Relaxed structures: Ga4Al3P2As5

In Ga4Al3P2As5, one Ga atom in 12 (site 3 of 4) was replaced by Si, Fe or In. All runs used one cell of 42 atoms, in which the atoms and the lattice relaxed.

Ga4Al3P2As5 (R3m), relaxed in r2SCAN+rVV10:
{"group": "R3m", "cell": {"a": 3.958, "c": 67.84}, "sites": [["Al", "3a", 0, 0, 0], ["Al", "3a", 0, 0, 0.5725], ["Al", "3a", 0, 0, 0.7126], ["As", "3a", 0, 0, 0.1065], ["As", "3a", 0, 0, 0.2514], ["As", "3a", 0, 0, 0.3916], ["As", "3a", 0, 0, 0.5364], ["As", "3a", 0, 0, 0.8214], ["Ga", "3a", 0, 0, 0.1425], ["Ga", "3a", 0, 0, 0.2875], ["Ga", "3a", 0, 0, 0.4276], ["Ga", "3a", 0, 0, 0.8574], ["P", "3a", 0, 0, 0.6776], ["P", "3a", 0, 0, 0.9651]]}

Si substituting for Ga (site 3 of 4) in Ga4Al3P2As5 (R3m), 1 in 12, relaxed in r2SCAN:
42
Lattice="0.0055 6.8804 0.0025 5.9669 3.445 0.0049 -2.0029 -1.1564 -22.6184" pbc="T T T"
Al -0.01 2.286 -22.605
Al 3.964 2.289 -22.598
Al 1.98 5.729 -22.603
P -0.014 -0.008 -21.869
P 1.974 3.435 -21.866
P 3.967 6.873 -21.864
Al -0.013 -0.007 -19.502
Al 1.967 3.435 -19.499
Al 3.964 6.867 -19.497
As 1.978 1.142 -18.666
As -0.025 4.581 -18.663
As 3.96 4.568 -18.661
Ga 1.969 1.137 -16.226
Ga 0.003 4.577 -16.223
Ga 3.971 4.594 -16.22
As -0.011 2.286 -15.409
As 1.98 5.728 -15.406
As 3.964 2.288 -15.338
Ga -0.007 2.288 -12.985
Si 3.969 2.292 -12.955
Ga 1.983 5.731 -12.983
As -0.059 -0.034 -12.147
As 2.029 3.408 -12.146
As 3.972 6.933 -12.144
Ga -0.02 -0.011 -9.664
Ga 2.012 3.43 -9.663
Ga 3.982 6.908 -9.661
As 1.975 1.14 -8.845
As 0.016 4.578 -8.847
As 3.978 4.605 -8.845
Al 1.986 1.147 -6.375
Al 0.009 4.585 -6.375
Al 3.981 4.596 -6.373
As 0.001 2.293 -5.555
As 3.978 2.296 -5.567
As 1.992 5.735 -5.553
Ga 0.002 2.293 -3.088
Ga 3.979 2.297 -3.094
Ga 1.993 5.736 -3.085
P -0.001 -0.001 -2.357
P 1.991 3.441 -2.357
P 3.981 6.884 -2.355

Si substituting for Ga (site 3 of 4) in Ga4Al3P2As5 (R3m), 1 in 12, relaxed in PBEsol (doubtful: it relaxed to a cell whose proportions differ from the given one's by over 8%):
42
Lattice="0.0073 6.8708 0.0021 5.9612 3.4417 0.0042 -1.999 -1.1541 -22.5801" pbc="T T T"
Al -0.007 2.284 -22.568
Al 3.963 2.288 -22.56
Al 1.982 5.723 -22.566
P -0.011 -0.007 -21.841
P 1.975 3.432 -21.838
P 3.967 6.865 -21.836
Al -0.01 -0.006 -19.478
Al 1.967 3.433 -19.476
Al 3.963 6.858 -19.474
As 1.978 1.142 -18.64
As -0.024 4.576 -18.637
As 3.958 4.562 -18.635
Ga 1.971 1.138 -16.204
Ga 0.005 4.573 -16.201
Ga 3.97 4.589 -16.199
As -0.008 2.284 -15.389
As 1.982 5.722 -15.387
As 3.962 2.288 -15.32
Ga -0.004 2.286 -12.97
Ga 1.985 5.725 -12.968
Si 3.968 2.291 -12.939
As -0.054 -0.031 -12.123
As 2.026 3.406 -12.123
As 3.97 6.923 -12.121
Ga -0.021 -0.012 -9.644
Ga 2.013 3.424 -9.644
Ga 3.979 6.902 -9.642
As 1.971 1.138 -8.827
As 0.018 4.57 -8.829
As 3.974 4.602 -8.827
Al 1.984 1.145 -6.357
Al 0.011 4.578 -6.358
Al 3.978 4.591 -6.356
As 0.002 2.29 -5.534
As 3.974 2.294 -5.548
As 1.991 5.728 -5.532
Ga 0.003 2.29 -3.069
Ga 3.975 2.295 -3.078
Ga 1.992 5.728 -3.067
P -0.003 -0.001 -2.353
P 1.989 3.436 -2.356
P 3.978 6.876 -2.353

Si substituting for Ga (site 3 of 4) in Ga4Al3P2As5 (R3m), 1 in 12, relaxed in r2SCAN+rVV10:
42
Lattice="0.0065 6.8608 0.0023 5.9514 3.4361 0.0045 -1.9966 -1.1528 -22.5431" pbc="T T T"
Al -0.009 2.28 -22.531
Al 3.955 2.283 -22.524
Al 1.976 5.713 -22.529
P -0.013 -0.007 -21.797
P 1.97 3.426 -21.794
P 3.959 6.854 -21.792
Al -0.013 -0.007 -19.435
Al 1.962 3.426 -19.432
Al 3.954 6.847 -19.43
As 1.972 1.139 -18.6
As -0.025 4.567 -18.597
As 3.949 4.555 -18.595
Ga 1.965 1.135 -16.168
Ga 0.004 4.565 -16.165
Ga 3.962 4.582 -16.163
As -0.01 2.28 -15.355
As 1.977 5.712 -15.353
As 3.954 2.283 -15.287
Ga -0.005 2.282 -12.94
Si 3.961 2.287 -12.911
Ga 1.98 5.715 -12.937
As -0.056 -0.032 -12.107
As 2.024 3.4 -12.106
As 3.963 6.913 -12.104
Ga -0.019 -0.011 -9.634
Ga 2.008 3.421 -9.633
Ga 3.973 6.889 -9.631
As 1.97 1.137 -8.82
As 0.017 4.565 -8.822
As 3.969 4.593 -8.819
Al 1.982 1.144 -6.355
Al 0.011 4.572 -6.356
Al 3.972 4.584 -6.354
As 3.968 2.291 -5.55
As 0.002 2.287 -5.538
As 1.988 5.719 -5.536
Ga 0.003 2.287 -3.078
Ga 3.969 2.291 -3.085
Ga 1.988 5.72 -3.076
P -0.002 -0.001 -2.352
P 1.986 3.431 -2.354
P 3.971 6.865 -2.352

Fe substituting for Ga (site 3 of 4) in Ga4Al3P2As5 (R3m), 1 in 12, spin-polarized, relaxed in r2SCAN:
42
Lattice="0 6.8729 0 5.9521 3.4364 0 -1.9842 -1.1456 -22.6781" pbc="T T T"
P 0 0 -21.933
P 1.984 3.436 -21.933
P 3.968 6.873 -21.933
Al -0.001 0 -19.556
Al 1.985 3.436 -19.556
Al 3.968 6.874 -19.556
As 1.984 1.145 -18.722
As 0.001 4.582 -18.722
As 3.968 4.583 -18.722
Ga 1.986 1.147 -16.267
Ga -0.003 4.583 -16.267
Ga 3.968 4.579 -16.267
As 0 2.291 -15.43
As 3.968 2.291 -15.413
As 1.984 5.727 -15.43
Ga 0 2.291 -12.976
Fe 3.968 2.291 -12.993
Ga 1.984 5.728 -12.976
As -0.019 -0.011 -12.155
As 2.003 3.426 -12.154
As 3.968 6.894 -12.154
Ga 0.003 0.002 -9.706
Ga 1.981 3.438 -9.706
Ga 3.968 6.869 -9.706
As 1.987 1.147 -8.863
As -0.003 4.584 -8.863
As 3.968 4.578 -8.863
Al 1.984 1.145 -6.405
Al 0 4.582 -6.405
Al 3.968 4.582 -6.405
As 0 2.291 -5.576
As 3.968 2.291 -5.575
As 1.984 5.727 -5.576
Ga 0 2.291 -3.12
Ga 3.968 2.291 -3.119
Ga 1.984 5.727 -3.12
P 0 0 -2.371
P 1.984 3.436 -2.37
P 3.968 6.873 -2.37
Al 0 0 0
Al 1.984 3.436 0.001
Al 3.968 6.873 0.001

Fe substituting for Ga (site 3 of 4) in Ga4Al3P2As5 (R3m), 1 in 12, spin-polarized, relaxed in PBEsol (doubtful: it relaxed to a cell whose proportions differ from the given one's by over 8%):
42
Lattice="0.0009 6.8466 -0.0011 5.9306 3.424 -0.0021 -1.9709 -1.1379 -22.663" pbc="T T T"
P 0.007 0.004 -21.923
P 1.984 3.427 -21.924
P 3.961 6.851 -21.925
Al 1.986 3.427 -19.55
Al 3.962 6.852 -19.551
Al 0.007 0.004 -19.549
As 1.985 1.146 -18.705
As 0.008 4.569 -18.707
As 3.961 4.569 -18.708
Ga 1.995 1.152 -16.255
Ga -0.005 4.577 -16.257
Ga 3.962 4.554 -16.258
As 0.007 2.287 -15.416
As 3.961 2.287 -15.355
As 1.985 5.709 -15.417
Ga 0.009 2.283 -12.963
Fe 3.951 2.281 -13
Ga 1.983 5.713 -12.965
As -0.078 -0.045 -12.16
As 2.056 3.386 -12.153
As 3.961 6.934 -12.154
Ga 0 0 -9.712
Ga 1.973 3.426 -9.709
Ga 3.954 6.842 -9.71
As 1.977 1.142 -8.864
As -0.003 4.566 -8.86
As 3.953 4.561 -8.861
Al 1.975 1.14 -6.407
Al 0.001 4.565 -6.405
Al 3.955 4.565 -6.406
As 0.001 2.282 -5.564
As 3.953 2.282 -5.567
As 1.978 5.706 -5.566
Ga 0.001 2.283 -3.113
Ga 3.954 2.283 -3.115
Ga 1.978 5.706 -3.114
P 0 0 -2.37
P 1.978 3.424 -2.371
P 3.955 6.847 -2.372
Al 0 0 -0.001
Al 1.978 3.424 -0.002
Al 3.955 6.847 -0.003

Fe substituting for Ga (site 3 of 4) in Ga4Al3P2As5 (R3m), 1 in 12, spin-polarized, relaxed in r2SCAN+rVV10:
42
Lattice="0 6.8532 0 5.935 3.4266 0.0001 -1.9785 -1.1423 -22.6133" pbc="T T T"
P 0 0 -21.87
P 1.978 3.426 -21.87
P 3.956 6.853 -21.87
Al -0.001 0 -19.497
Al 1.979 3.426 -19.497
Al 3.957 6.854 -19.497
As 1.978 1.142 -18.663
As 0.001 4.569 -18.663
As 3.957 4.569 -18.663
Ga 1.981 1.144 -16.217
Ga -0.003 4.57 -16.217
Ga 3.956 4.566 -16.217
As 0 2.284 -15.383
As 3.956 2.284 -15.366
As 1.978 5.711 -15.383
Fe 3.957 2.284 -12.955
Ga 0 2.284 -12.939
Ga 1.978 5.711 -12.939
As -0.019 -0.011 -12.121
As 1.997 3.416 -12.121
As 3.957 6.875 -12.121
Ga 0.003 0.002 -9.681
Ga 1.975 3.428 -9.681
Ga 3.957 6.85 -9.681
As 1.981 1.144 -8.84
As -0.003 4.57 -8.84
As 3.957 4.565 -8.84
Al 1.978 1.142 -6.39
Al 0 4.569 -6.39
Al 3.956 4.569 -6.39
As 0 2.284 -5.561
As 3.956 2.284 -5.56
As 1.978 5.711 -5.561
Ga 0 2.284 -3.112
Ga 3.957 2.284 -3.112
Ga 1.978 5.711 -3.112
P 0 0 -2.366
P 1.978 3.427 -2.366
P 3.957 6.853 -2.366
Al 0 0 0
Al 1.978 3.427 0
Al 3.957 6.853 0

In substituting for Ga (site 3 of 4) in Ga4Al3P2As5 (R3m), 1 in 12, relaxed in r2SCAN:
42
Lattice="0.0003 6.9005 0.0001 5.9765 3.4505 0.0003 -1.993 -1.1507 -22.7661" pbc="T T T"
P -0.003 -0.002 -22.035
P 1.993 3.448 -22.034
P 3.983 6.903 -22.034
Al -0.004 -0.003 -19.657
Al 1.996 3.448 -19.657
Al 3.984 6.905 -19.657
As 1.983 1.145 -18.831
As 0.009 4.595 -18.831
As 3.984 4.611 -18.831
Ga 1.974 1.14 -16.374
Ga 0.017 4.59 -16.374
Ga 3.984 4.62 -16.374
As 3.984 2.3 -15.638
As -0.001 2.3 -15.496
As 1.992 5.75 -15.496
Ga 0 2.3 -13.027
In 3.984 2.3 -13.041
Ga 1.992 5.75 -13.027
As 0.103 0.06 -12.14
As 1.888 3.51 -12.14
As 3.984 6.781 -12.14
Ga 0.019 0.011 -9.698
Ga 1.973 3.461 -9.698
Ga 3.984 6.878 -9.697
As 2.005 1.157 -8.858
As -0.013 4.608 -8.858
As 3.984 4.585 -8.858
Al 1.997 1.153 -6.403
Al -0.005 4.603 -6.403
Al 3.984 4.595 -6.403
As 0 2.3 -5.587
As 3.984 2.3 -5.573
As 1.992 5.75 -5.586
Ga 0 2.301 -3.127
Ga 3.984 2.3 -3.119
Ga 1.993 5.75 -3.127
P 0.001 0 -2.384
P 1.991 3.451 -2.381
P 3.984 6.9 -2.381
Al 0.001 0.001 -0.013
Al 1.992 3.451 -0.008
Al 3.985 6.9 -0.008

In substituting for Ga (site 3 of 4) in Ga4Al3P2As5 (R3m), 1 in 12, relaxed in PBEsol (doubtful: it relaxed to a cell whose proportions differ from the given one's by over 8%):
42
Lattice="-0.0026 6.888 0.0035 5.9613 3.4417 0.007 -2.0072 -1.1588 -22.7531" pbc="T T T"
P -0.021 -0.012 -22.026
P 1.969 3.43 -22.023
P 3.952 6.879 -22.019
Al -0.022 -0.012 -19.654
Al 1.975 3.43 -19.65
Al 3.956 6.883 -19.647
As 1.961 1.132 -18.817
As -0.009 4.577 -18.818
As 3.957 4.592 -18.815
Ga 1.954 1.128 -16.366
Ga 0.002 4.573 -16.367
Ga 3.959 4.603 -16.363
As 3.96 2.286 -15.624
As -0.015 2.288 -15.49
As 1.971 5.731 -15.487
Ga -0.012 2.29 -13.027
In 3.963 2.288 -13.033
Ga 1.974 5.733 -13.023
As 0.089 0.052 -12.131
As 1.875 3.495 -12.127
As 3.961 6.764 -12.123
Ga 0.01 0.006 -9.689
Ga 1.959 3.449 -9.685
Ga 3.964 6.86 -9.682
As 1.993 1.15 -8.849
As -0.023 4.595 -8.849
As 3.965 4.57 -8.846
Al 1.987 1.147 -6.392
Al -0.013 4.592 -6.392
Al 3.968 4.581 -6.388
As -0.006 2.293 -5.571
As 1.98 5.736 -5.567
As 3.968 2.291 -5.55
Ga -0.004 2.295 -3.114
Ga 3.971 2.293 -3.1
Ga 1.983 5.737 -3.111
P -0.001 -0.001 -2.38
P 1.983 3.443 -2.372
P 3.97 6.884 -2.368
Al 0.001 0.001 -0.015
Al 1.986 3.444 -0.004
Al 3.973 6.885 -0.001

In substituting for Ga (site 3 of 4) in Ga4Al3P2As5 (R3m), 1 in 12, relaxed in r2SCAN+rVV10:
42
Lattice="-0.0037 6.8839 -0.0007 5.9561 3.4387 -0.0015 -1.9812 -1.1438 -22.7132" pbc="T T T"
P 0.002 0.001 -21.985
P 1.991 3.442 -21.986
P 3.972 6.888 -21.986
Al -0.001 -0.001 -19.611
Al 1.992 3.44 -19.612
Al 3.971 6.889 -19.612
As 1.98 1.143 -18.781
As 0.011 4.586 -18.781
As 3.974 4.601 -18.782
Ga 1.97 1.137 -16.332
Ga 0.017 4.58 -16.332
Ga 3.972 4.609 -16.333
As 3.974 2.294 -15.603
As 0.002 2.297 -15.462
As 1.986 5.737 -15.463
Ga 0.001 2.296 -13
In 3.973 2.294 -13.012
Ga 1.985 5.737 -13
As 0.107 0.061 -12.111
As 1.883 3.502 -12.111
As 3.971 6.764 -12.112
Ga 0.02 0.012 -9.676
Ga 1.966 3.452 -9.676
Ga 3.969 6.861 -9.677
As 2 1.155 -8.844
As -0.013 4.598 -8.844
As 3.972 4.574 -8.845
Al 1.991 1.149 -6.393
Al -0.007 4.592 -6.393
Al 3.97 4.582 -6.394
As 0 2.295 -5.574
As 3.972 2.293 -5.56
As 1.984 5.737 -5.575
Ga -0.001 2.295 -3.122
Ga 3.97 2.292 -3.114
Ga 1.983 5.735 -3.123
P 0.002 0.001 -2.38
P 1.984 3.442 -2.375
P 3.969 6.881 -2.376
Al 0 0 -0.015
Al 1.983 3.441 -0.009
Al 3.968 6.881 -0.01
